Computed properties of Pt3Al5 (Cmmm)

This crystal was built from Pt3Cu5 (Cmmm) by replacing Cu by Al.

How was it computed?
The geometry is from r2SCAN (our DFT code, 500 eV cutoff) under symmetry constraints. Values from PBEsol (our DFT code) and the machine-learned potential SevenNet-l3i5 follow a separate relaxation.

Computing times, on virtual CPUs of a shared AMD EPYC server
Method | k-points | One run
r2SCAN (our DFT code) | 8×8×10 | 72 s on 1 CPU
r2SCAN (VASP) | 8×8×10 | not given
PBEsol (our DFT code) | 8×8×10 | 47 s on 1 CPU
OFR2 (VASP) | 8×8×10 | not given
r2SCAN+SOC (our DFT code) | 8×8×10 | 60 s on 2 CPUs
HISS (our DFT code) | 7×7×8 | 41 s on 6 CPUs
HSE06 (our DFT code) | 7×7×8 | 74 s on 6 CPUs
SevenNet-l3i5 | n/a | under 1 s on 1 CPU
One run is the wall time to compute the 8-atom cell from scratch, at fixed geometry with those k-points, plus any analysis of its bands, orbitals and charges, which differs between methods.

The density of states is a broadened average over interpolated bands, and can be 20% or more from the value at the Fermi level itself.

Where are the atoms?
The crystal is orthorhombic (Cmmm). Its primitive cell in JSON:
{"lattice_angstrom": [[3.6846, -4.0344, 0.0], [3.6846, 4.0344, 0.0], [0.0, 0.0, 3.9179]], "species": ["Al", "Al", "Al", "Al", "Al", "Pt", "Pt", "Pt"], "fractional": [[0.5, 0.5, 0.0], [0.0, 0.5, 0.0], [0.5, 0.0, 0.0], [0.2289, 0.2289, 0.5], [0.7711, 0.7711, 0.5], [0.0, 0.0, 0.0], [0.7232, 0.2768, 0.5], [0.2768, 0.7232, 0.5]]}

What does the calculation predict?
Property | r2SCAN | PBEsol | SevenNet-l3i5
Formation energy (eV/atom) | −0.796 | −0.746 | −0.828
Volume per atom (Å³) | 14.56 | 14.50 | 14.76
Bulk modulus (GPa) | n/a | 167 | 145
Density of states at E_F (states/eV per atom) | 0.24 | 0.26 | n/a
Shear modulus (GPa) | n/a | 54 | 21
Debye temperature from elasticity (K) | n/a | 315 | 199

It has no band gap in r2SCAN. It has none in HISS or HSE06 either.

What is known of its stability?
At 0 K, SevenNet-l3i5 finds no imaginary vibration in a supercell of 64 atoms.